Relaxed structures: Mn2N

In Mn2N, one N atom in 9 (site 1 of 2) was replaced by C or O. All runs used one cell of 27 atoms, in which the atoms and the lattice relaxed.

C substituting for N (site 1 of 2) in Mn2N (P-31m), 1 in 9, spin-polarized, relaxed in r2SCAN:
{"group": "R-3m", "cell": {"a": 8.441, "c": 13.129}, "sites": [["C", "3a", 0, 0, 0], ["Mn", "18h", 0.1075, 0.5537, 0.5844], ["Mn", "18h", 0.1087, 0.5543, 0.9187], ["Mn", "18h", 0.1094, 0.5547, 0.2517], ["N", "6c", 0, 0, 0.3331], ["N", "18g", 0, 0.3328, 0.5]]}

C substituting for N (site 1 of 2) in Mn2N (P-31m), 1 in 9, spin-polarized, relaxed in PBEsol:
{"group": "R-3m", "cell": {"a": 8.165, "c": 12.985}, "sites": [["C", "3a", 0, 0, 0], ["Mn", "18h", 0.1069, 0.5534, 0.5842], ["Mn", "18h", 0.1087, 0.5543, 0.9182], ["Mn", "18h", 0.1091, 0.5545, 0.2517], ["N", "6c", 0, 0, 0.333], ["N", "18g", 0, 0.3325, 0.5]]}

C substituting for N (site 1 of 2) in Mn2N (P-31m), 1 in 9, spin-polarized, relaxed in r2SCAN+rVV10:
{"group": "R-3m", "cell": {"a": 8.413, "c": 13.098}, "sites": [["C", "3a", 0, 0, 0], ["Mn", "18h", 0.1074, 0.5537, 0.5844], ["Mn", "18h", 0.1085, 0.5543, 0.9188], ["Mn", "18h", 0.1095, 0.5547, 0.2517], ["N", "6c", 0, 0, 0.3331], ["N", "18g", 0, 0.3328, 0.5]]}

O substituting for N (site 1 of 2) in Mn2N (P-31m), 1 in 9, spin-polarized, relaxed in r2SCAN:
{"group": "R-3m", "cell": {"a": 8.464, "c": 13.186}, "sites": [["Mn", "18h", 0.1035, 0.5517, 0.5845], ["Mn", "18h", 0.1091, 0.5546, 0.2516], ["Mn", "18h", 0.1102, 0.5551, 0.9181], ["N", "6c", 0, 0, 0.3343], ["N", "18g", 0, 0.3314, 0.5], ["O", "3a", 0, 0, 0]]}

O substituting for N (site 1 of 2) in Mn2N (P-31m), 1 in 9, spin-polarized, relaxed in PBEsol:
{"group": "R-3m", "cell": {"a": 8.196, "c": 12.988}, "sites": [["Mn", "18h", 0.1052, 0.5526, 0.5841], ["Mn", "18h", 0.1094, 0.5547, 0.2513], ["Mn", "18h", 0.1097, 0.5549, 0.9174], ["N", "6c", 0, 0, 0.3334], ["N", "18g", 0, 0.3326, 0.5], ["O", "3a", 0, 0, 0]]}

O substituting for N (site 1 of 2) in Mn2N (P-31m), 1 in 9, spin-polarized, relaxed in r2SCAN+rVV10:
{"group": "R-3m", "cell": {"a": 8.431, "c": 13.139}, "sites": [["Mn", "18h", 0.1039, 0.5519, 0.5845], ["Mn", "18h", 0.1091, 0.5546, 0.2515], ["Mn", "18h", 0.1097, 0.5548, 0.9182], ["N", "6c", 0, 0, 0.3341], ["N", "18g", 0, 0.3319, 0.5], ["O", "3a", 0, 0, 0]]}
